Relaxed structures: InGa2As3

In InGa2As3, every As atom was replaced by P or Sb. Each began in the structure of InGa2As3, and the atoms and the lattice relaxed within its symmetry.

InGa2As3 (P63mc), relaxed in PBEsol (GPAW):
{"group": "P6_3mc", "cell": {"a": 4.101, "c": 20.359}, "sites": [["As", "2b", "1/3", "2/3", 0.1183], ["As", "2b", "1/3", "2/3", 0.4581], ["As", "2b", "1/3", "2/3", 0.7971], ["Ga", "2b", "1/3", "2/3", 0.3363], ["Ga", "2b", "1/3", "2/3", 0.9972], ["In", "2b", "1/3", "2/3", 0.6679]]}

InGa2As3 (P63mc), relaxed in r2SCAN+D4 (VASP):
{"group": "P6_3mc", "cell": {"a": 4.08, "c": 20.268}, "sites": [["As", "2b", "1/3", "2/3", 0.1176], ["As", "2b", "1/3", "2/3", 0.4581], ["As", "2b", "1/3", "2/3", 0.7976], ["Ga", "2b", "1/3", "2/3", 0.3367], ["Ga", "2b", "1/3", "2/3", 0.9971], ["In", "2b", "1/3", "2/3", 0.6678]]}

InGa2P3 (P63mc), relaxed in PBEsol (GPAW):
{"group": "P6_3mc", "cell": {"a": 3.954, "c": 19.609}, "sites": [["Ga", "2b", "1/3", "2/3", 0.3365], ["Ga", "2b", "1/3", "2/3", 0.9971], ["In", "2b", "1/3", "2/3", 0.6678], ["P", "2b", "1/3", "2/3", 0.1182], ["P", "2b", "1/3", "2/3", 0.4582], ["P", "2b", "1/3", "2/3", 0.7972]]}

InGa2P3 (P63mc), relaxed in r2SCAN+D4 (VASP):
{"group": "P6_3mc", "cell": {"a": 3.93, "c": 19.538}, "sites": [["Ga", "2b", "1/3", "2/3", 0.337], ["Ga", "2b", "1/3", "2/3", 0.9969], ["In", "2b", "1/3", "2/3", 0.668], ["P", "2b", "1/3", "2/3", 0.1171], ["P", "2b", "1/3", "2/3", 0.4581], ["P", "2b", "1/3", "2/3", 0.798]]}

InGa2Sb3 (P63mc), relaxed in r2SCAN+D4 (VASP):
{"group": "P6_3mc", "cell": {"a": 4.403, "c": 21.891}, "sites": [["Ga", "2b", "1/3", "2/3", 0.3362], ["Ga", "2b", "1/3", "2/3", 0.9972], ["In", "2b", "1/3", "2/3", 0.6681], ["Sb", "2b", "1/3", "2/3", 0.1184], ["Sb", "2b", "1/3", "2/3", 0.458], ["Sb", "2b", "1/3", "2/3", 0.797]]}

InGa2P3 (P63mc), held on the lattice of InGa2As3, relaxed in PBE (VASP):
{"group": "P6_3mc", "cell": {"a": 4.156, "c": 20.631}, "sites": [["Ga", "2b", "1/3", "2/3", 0.3369], ["Ga", "2b", "1/3", "2/3", 0.9976], ["In", "2b", "1/3", "2/3", 0.6665], ["P", "2b", "1/3", "2/3", 0.1182], ["P", "2b", "1/3", "2/3", 0.4582], ["P", "2b", "1/3", "2/3", 0.7974]]}

InGa2P3 (P63mc), held on the lattice of InGa2As3, relaxed in PBEsol (GPAW):
{"group": "P6_3mc", "cell": {"a": 4.101, "c": 20.359}, "sites": [["Ga", "2b", "1/3", "2/3", 0.3366], ["Ga", "2b", "1/3", "2/3", 0.9977], ["In", "2b", "1/3", "2/3", 0.6668], ["P", "2b", "1/3", "2/3", 0.1187], ["P", "2b", "1/3", "2/3", 0.4582], ["P", "2b", "1/3", "2/3", 0.797]]}

InGa2P3 (P63mc), held on the lattice of InGa2As3, relaxed in r2SCAN+D4 (VASP):
{"group": "P6_3mc", "cell": {"a": 4.08, "c": 20.267}, "sites": [["Ga", "2b", "1/3", "2/3", 0.3371], ["Ga", "2b", "1/3", "2/3", 0.9975], ["In", "2b", "1/3", "2/3", 0.6668], ["P", "2b", "1/3", "2/3", 0.1178], ["P", "2b", "1/3", "2/3", 0.4582], ["P", "2b", "1/3", "2/3", 0.7976]]}
